Relaxed structures: Rh2NiGa3

One point defect at a time was put into Rh2NiGa3: Ni vacancy; Rh-on-Ni antisite; Rh vacancy. The perfect cell has 24 atoms. Its lattice was held, and the atoms relaxed.

Rh2NiGa3 (P4/mmm), relaxed in PBEsol:
{"group": "P4/mmm", "cell": {"a": 2.988, "c": 8.69}, "sites": [["Ga", "1d", 0.5, 0.5, 0.5], ["Ga", "2h", 0.5, 0.5, 0.1543], ["Ni", "1a", 0, 0, 0], ["Rh", "2g", 0, 0, 0.3271]]}

A neutral Ni vacancy in Rh2NiGa3 (P4/mmm), 24-atom cell, relaxed in r2SCAN:
{"group": "I4/mmm", "cell": {"a": 5.991, "c": 17.41}, "sites": [["Ga", "8f", 0.25, 0.25, 0.25], ["Ga", "16m", 0.243, 0.243, 0.0761], ["Ni", "2b", 0, 0, 0.5], ["Ni", "4c", 0, 0.5, 0], ["Rh", "4e", 0, 0, 0.1674], ["Rh", "4e", 0, 0, 0.3402], ["Rh", "8g", 0, 0.5, 0.1628]]}

A neutral Ni vacancy in Rh2NiGa3 (P4/mmm), 24-atom cell, relaxed in PBEsol:
{"group": "I4/mmm", "cell": {"a": 5.977, "c": 17.381}, "sites": [["Ga", "8f", 0.25, 0.25, 0.25], ["Ga", "16m", 0.2429, 0.2429, 0.0761], ["Ni", "2b", 0, 0, 0.5], ["Ni", "4c", 0, 0.5, 0], ["Rh", "4e", 0, 0, 0.1674], ["Rh", "4e", 0, 0, 0.3401], ["Rh", "8g", 0, 0.5, 0.1628]]}

A neutral Rh-on-Ni antisite in Rh2NiGa3 (P4/mmm), 24-atom cell, relaxed in r2SCAN:
{"group": "I4/mmm", "cell": {"a": 5.991, "c": 17.41}, "sites": [["Ga", "8f", 0.25, 0.25, 0.25], ["Ga", "16m", 0.2458, 0.2458, 0.4215], ["Ni", "2b", 0, 0, 0.5], ["Ni", "4c", 0, 0.5, 0], ["Rh", "2a", 0, 0, 0], ["Rh", "4e", 0, 0, 0.1649], ["Rh", "4e", 0, 0, 0.3348], ["Rh", "8g", 0, 0.5, 0.164]]}

A neutral Rh-on-Ni antisite in Rh2NiGa3 (P4/mmm), 24-atom cell, relaxed in PBEsol:
{"group": "I4/mmm", "cell": {"a": 5.977, "c": 17.381}, "sites": [["Ga", "8f", 0.25, 0.25, 0.25], ["Ga", "16m", 0.2459, 0.2459, 0.4213], ["Ni", "2b", 0, 0, 0.5], ["Ni", "4c", 0, 0.5, 0], ["Rh", "2a", 0, 0, 0], ["Rh", "4e", 0, 0, 0.1647], ["Rh", "4e", 0, 0, 0.3347], ["Rh", "8g", 0, 0.5, 0.1641]]}

A neutral Rh vacancy in Rh2NiGa3 (P4/mmm), 24-atom cell, relaxed in r2SCAN:
{"group": "I4mm", "cell": {"a": 5.991, "c": 17.41}, "sites": [["Ga", "8c", 0.2405, 0.2405, 0.0802], ["Ga", "8c", 0.2433, 0.2433, 0.2474], ["Ga", "8c", 0.2495, 0.2495, 0.4226], ["Ni", "2a", 0, 0, 0.5032], ["Ni", "2a", 0, 0, 0.996], ["Ni", "4b", 0, 0.5, 0.0008], ["Rh", "2a", 0, 0, 0.3382], ["Rh", "2a", 0, 0, 0.6623], ["Rh", "2a", 0, 0, 0.834], ["Rh", "4b", 0, 0.5, 0.1641], ["Rh", "4b", 0, 0.5, 0.336]]}

A neutral Rh vacancy in Rh2NiGa3 (P4/mmm), 24-atom cell, relaxed in PBEsol:
{"group": "I4mm", "cell": {"a": 5.977, "c": 17.381}, "sites": [["Ga", "8c", 0.2403, 0.2403, 0.0804], ["Ga", "8c", 0.2431, 0.2431, 0.2473], ["Ga", "8c", 0.2496, 0.2496, 0.4225], ["Ni", "2a", 0, 0, 0.5032], ["Ni", "2a", 0, 0, 0.9959], ["Ni", "4b", 0, 0.5, 0.0008], ["Rh", "2a", 0, 0, 0.3384], ["Rh", "2a", 0, 0, 0.6624], ["Rh", "2a", 0, 0, 0.8339], ["Rh", "4b", 0, 0.5, 0.1641], ["Rh", "4b", 0, 0.5, 0.3358]]}
